Trigonal Zr3Si4C7 from first principles

This crystal was modelled from Ti3Si4C7 (R3m; itself made from SiC by substitution) by replacing Ti by Zr.

We optimised the atoms and lattice with plane-wave r2SCAN in our DFT code, keeping the symmetry. For comparison we relaxed it with the hybrid HSE06 (our DFT code) and PBEsol (our DFT code).

Computing times, on virtual CPUs of a shared AMD EPYC server
Method | k-points | One run
r2SCAN (our DFT code) | 11×11×11 | 2.6 min on 2 CPUs
r2SCAN (VASP) | 11×11×11 | not given
PBEsol (our DFT code) | 11×11×11 | 2.9 min on 1 CPU
HSE06 (our DFT code) | 10×10×10 | 88 s on 16 CPUs
One run is the wall time to compute the 14-atom cell from scratch, at fixed geometry with those k-points, plus any analysis of its bands, orbitals and charges, which differs between methods.

A machine-learned potential finds that this structure, once disturbed, distorts and gains at least 180 meV per atom. The formation energy's elemental references include diamond-cubic C.

data_Zr3Si4C7
_symmetry_space_group_name_H-M 'R3m'
_symmetry_Int_Tables_number 160
_cell_length_a 3.271
_cell_length_b 3.271
_cell_length_c 58.29
_cell_angle_alpha 90
_cell_angle_beta 90
_cell_angle_gamma 120
loop_
_atom_site_label
_atom_site_fract_x
_atom_site_fract_y
_atom_site_fract_z
C1 0 0 0.8433
C2 0 0 0.7581
C3 0 0 0.6071
C4 0 0 0.4674
C5 0 0 0.3159
C6 0 0 0.219
C7 0 0 0.037
Si1 0 0 0.8106
Si2 0 0 0.4345
Si3 0 0 0.2835
Si4 0 0 0.1868
Zr1 0 0 0.7192
Zr2 0 0 0.5684
Zr3 0 0 0.9991

At 0 K, the machine-learned potential SevenNet-0 finds no imaginary vibration in a supercell of 56 atoms.

Property | r2SCAN | HSE06 | PBEsol
Band gap (eV) | 1.01 | 1.40 | 0.70
Formation energy (eV/atom) | −0.149 | −0.071 | −0.033
Volume per atom (Å³) | 12.86 | 12.77 | 12.69
Harmonic-mean electron mass (m_e) | 0.568 | 0.560 | n/a

In r2SCAN the gap is indirect; the valence edge is mainly C p; the conduction edge is mainly Zr d.